Relaxed structures: NiMn

In NiMn, every Mn atom was replaced by Zn or Pt. Each began in the structure of NiMn, and the atoms and the lattice relaxed within its symmetry.

NiMn (Pm-3m), spin-polarized, relaxed in PBE (CP2K):
{"group": "Pm-3m", "cell": {"a": 2.932}, "sites": [["Mn", "1a", 0, 0, 0], ["Ni", "1b", 0.5, 0.5, 0.5]]}

NiZn (P4/mmm), relaxed in PBEsol (VASP):
{"group": "P4/mmm", "cell": {"a": 2.672, "c": 3.226}, "sites": [["Ni", "1d", 0.5, 0.5, 0.5], ["Zn", "1a", 0, 0, 0]]}

NiZn (P4/mmm), relaxed in LDA (Quantum ESPRESSO):
{"group": "P4/mmm", "cell": {"a": 2.636, "c": 3.191}, "sites": [["Ni", "1d", 0.5, 0.5, 0.5], ["Zn", "1a", 0, 0, 0]]}

NiPt (P4/mmm), unstable to distortion according to a learned potential, relaxed in PBEsol (VASP):
{"group": "P4/mmm", "cell": {"a": 3.086, "c": 2.681}, "sites": [["Ni", "1d", 0.5, 0.5, 0.5], ["Pt", "1a", 0, 0, 0]]}

NiPt (P4/mmm), unstable to distortion according to a learned potential, relaxed in LDA (Quantum ESPRESSO):
{"group": "P4/mmm", "cell": {"a": 3.059, "c": 2.659}, "sites": [["Ni", "1d", 0.5, 0.5, 0.5], ["Pt", "1a", 0, 0, 0]]}

NiPt (P4/mmm), unstable to distortion according to a learned potential, relaxed in r2SCAN (VASP):
{"group": "P4/mmm", "cell": {"a": 3.105, "c": 2.692}, "sites": [["Ni", "1d", 0.5, 0.5, 0.5], ["Pt", "1a", 0, 0, 0]]}

NiPt (P4/mmm), unstable to distortion according to a learned potential, relaxed in PBE (CP2K):
{"group": "P4/mmm", "cell": {"a": 3.139, "c": 2.722}, "sites": [["Ni", "1d", 0.5, 0.5, 0.5], ["Pt", "1a", 0, 0, 0]]}

NiZn (Pm-3m), held on the lattice of NiMn, spin-polarized, relaxed in PBEsol (VASP):
{"group": "Pm-3m", "cell": {"a": 2.87}, "sites": [["Ni", "1b", 0.5, 0.5, 0.5], ["Zn", "1a", 0, 0, 0]]}

NiZn (Pm-3m), held on the lattice of NiMn, spin-polarized, relaxed in LDA (Quantum ESPRESSO):
{"group": "Pm-3m", "cell": {"a": 2.828}, "sites": [["Ni", "1b", 0.5, 0.5, 0.5], ["Zn", "1a", 0, 0, 0]]}

NiZn (Pm-3m), held on the lattice of NiMn, spin-polarized, relaxed in r2SCAN (VASP):
{"group": "Pm-3m", "cell": {"a": 2.919}, "sites": [["Ni", "1b", 0.5, 0.5, 0.5], ["Zn", "1a", 0, 0, 0]]}

NiZn (Pm-3m), held on the lattice of NiMn, spin-polarized, relaxed in PBE (CP2K):
{"group": "Pm-3m", "cell": {"a": 2.932}, "sites": [["Ni", "1b", 0.5, 0.5, 0.5], ["Zn", "1a", 0, 0, 0]]}
